ZnNiCd2F8 (Immm)

This crystal was built from MgCdF4 (P2/m; itself made from MgF2 by substitution) by replacing 50% of the Mg by Zn in an ordered pattern, then replacing Mg by Ni.

How was it computed?
The geometry is from PBEsol (VASP, 520 eV cutoff) under symmetry constraints. Single-point runs followed with PBE (GPAW). Values from the machine-learned potential PET-OMat-S follow a separate relaxation.

Computing times, on virtual CPUs of a shared server
Method | k-points | One run
PBEsol (VASP) | 5×5×5 | not given
PBE (GPAW) | 5×5×5 | 3 min on 6 CPUs
PET-OMat-S | n/a | under 1 s on 1 CPU
One run is the wall time to compute the 12-atom cell from scratch, at fixed geometry with those k-points, plus any analysis of its bands, orbitals and charges, which differs between methods.

The spins were started parallel, and another order may lie lower.

Where are the atoms?
The crystal is orthorhombic (Immm). Its primitive cell in POSCAR format:
ZnNiCd2F8
1.0
4.9243 -0.0094 3.2794
0.0134 -4.9243 -3.2794
4.9243 -0.0094 -3.2794
F Zn Ni Cd
8 1 1 2
Direct
0.25 0.2149 0.5351
0.75 0.2151 0.0349
0.25 0.7851 0.9649
0.75 0.7849 0.4651
0.6857 0.68 0.9942
0.1742 0.68 0.5058
0.3258 0.32 0.9942
0.8143 0.32 0.5058
0.25 0.5 0.25
0.75 0.5 0.75
0.0001 0 0.9999
0.4999 0 0.5001

What does the calculation predict?
Method | Band gap (eV) | Formation energy (eV/atom) | Spin moment per atom (μB) | Volume per atom (Å³)
PBEsol | 1.27 | −2.036 | 0.17 | 13.25
PET-OMat-S | n/a | n/a | n/a | 13.92
PBE | 1.46 | n/a | 0.17 | n/a

In PBEsol the valence edge is mainly Ni d; the conduction edge is mainly Ni d. In Quantum ESPRESSO, PBEsol gives a band gap of 1.10 eV.

What is known of its stability?
At 0 K, PET-OMat-S finds no imaginary vibration at the zone centre.